Computed properties of CoNiCuAl3 (Pmmm)

This crystal was modelled from Ni2CuAl3 (Cmmm; itself made from NiAl by substitution) by making a 1 + 1 superlattice of Ni and Co (100) planes ({110} on the underlying cubic axes).

PBEsol: plane-wave DFT (VASP), gave the structure
SevenNet-0: machine-learned potential, relaxed for itself
r2SCAN: meta-GGA DFT (VASP), at the PBEsol geometry

Computing times, on virtual CPUs of a shared AMD EPYC server
Method | k-points | One run
PBEsol (VASP) | 10×7×3 | 4.3 min on 4 CPUs
r2SCAN (VASP) | 10×7×3 | 11 min on 6 CPUs
SevenNet-0 | n/a | under 1 s on 1 CPU
One run is the wall time to compute the 12-atom cell from scratch, at fixed geometry with those k-points, plus any analysis of its bands, orbitals and charges, which differs between methods.

The density of states is a broadened average over interpolated bands, and can be 20% or more from the value at the Fermi level itself. The spins were started parallel, and another order may lie lower.

data_CoNiCuAl3
_symmetry_space_group_name_H-M 'Pmmm'
_symmetry_Int_Tables_number 47
_cell_length_a 2.875
_cell_length_b 4.072
_cell_length_c 12.237
_cell_angle_alpha 90
_cell_angle_beta 90
_cell_angle_gamma 90
loop_
_atom_site_label
_atom_site_fract_x
_atom_site_fract_y
_atom_site_fract_z
Al1 0.5 0 0.1733
Al2 0.5 0.5 0.3291
Al3 0.5 0 0.5
Al4 0.5 0.5 0
Co1 0 0 0.3357
Ni1 0 0.5 0.1652
Cu1 0 0 0
Cu2 0 0.5 0.5

Property | Method and value
Formation energy (eV/atom) | PBEsol gives −0.508, SevenNet-0 gives −0.519
Spin moment per atom (μB) | PBEsol gives 0.05, r2SCAN gives 0.14
Volume per atom (Å³) | PBEsol gives 11.94, SevenNet-0 gives 12.34
Density of states within 0.4 eV of E_F (states/eV per atom) | PBEsol gives 0.44, r2SCAN gives 0.34

It has no band gap in PBEsol, and the states at the Fermi level are mainly Co d and Ni d. The force field EAM disagrees on the volume per atom, giving 13.35 Å³.

At 0 K, SevenNet-0 finds it unstable, with imaginary vibration at the zone centre (down to 42i cm⁻¹).